Mg2TiPN4 (Fmm2)

Mg2TiPN4 was modelled from Zn2MnPN4 (I-42m) by replacing Zn by Mg, then replacing Mn by Ti.

Method
PBEsol: plane-wave DFT (our DFT code), gave the structure
MACE-MPA-0: machine-learned potential, relaxed for itself
MS-B86bl: meta-GGA DFT (VASP), at the PBEsol geometry

Computing times, on virtual CPUs of a shared AMD EPYC server
Method | k-points | One run
PBEsol (our DFT code) | 6×6×5 | 2 min on 1 CPU
MS-B86bl (VASP) | 6×6×5 | not given
r2SCAN (VASP) | 6×6×5 | not given
HSE06 (our DFT code) | 6×6×5 | 1.7 min on 8 CPUs
MACE-MPA-0 | n/a | under 1 s on 1 CPU
PBEsol+DMFT (w2dynamics) | 12×12×12 | not given
One run is the wall time to compute the 16-atom cell from scratch, at fixed geometry with those k-points, plus any analysis of its bands, orbitals and charges, which differs between methods. DMFT's k-points and times are for primitive cells, which can have fewer atoms, and one run covers its bands and all the iterations of its loop.

To within 0.02 Å, the relaxed crystal has the higher symmetry I-42m. In a test of crystals so near a higher symmetry, about one in twenty had stopped over 1 meV per atom short of its minimum. The formation energy's elemental references include orthorhombic P. MS-B86bl is a meta-GGA “made simple”, meant for molecules on metals. MS-B86bl typically makes a semiconductor's gap 0.8 eV too narrow. Bulk Mg2TiPN4 was computed with one antiparallel order, which can lower its symmetry. At its relaxed geometry under PBEsol, the parallel order ends about 20 meV per magnetic atom higher, and no other order was tried.

Structure
{"space_group": "Fmm2 (No. 42)", "abc_angstrom": [6.336, 6.341, 9.02], "angles": [90, 90, 90], "sites": [["N", "8c", 0, 0.2196, 0.3969], ["N", "8d", 0.2802, 0, 0.1031], ["P", "4a", 0, 0, 0.5], ["Ti", "4a", 0, 0, 0.9998], ["Mg", "8b", 0.25, 0.25, 0.25]]}

Mg has 4 N at 2.07 Å; Ti has 4 N at 2.01 Å; P has 4 N at 1.67 Å.

Stability
At 0 K, MACE-MPA-0 finds no imaginary vibration at the zone centre.

Properties
Property | PBEsol | MACE-MPA-0 | MS-B86bl
Band gap (eV) | 0.00 | n/a | 0.67
Formation energy (eV/atom) | −0.988 | −0.950 | n/a
Volume per atom (Å³) | 11.32 | 11.61 | n/a
Bulk modulus (GPa) | n/a | 139 | n/a

It has no band gap in PBEsol. Dynamical mean-field theory (PBEsol+DMFT in w2dynamics; U = 4.6 eV and J = 0.57 eV on Ti d; a static U of 6 eV on N p and 2 eV on P p) describes the paramagnet at 600 K. Such results depend on U and J, and a gap is typically 0.6 eV off. The paramagnet is an insulator, whose states are 83% Ti d just below the gap and 70% just above. It has a gap of about 0.4 eV and unscreened d moments of up to 0.9 μB.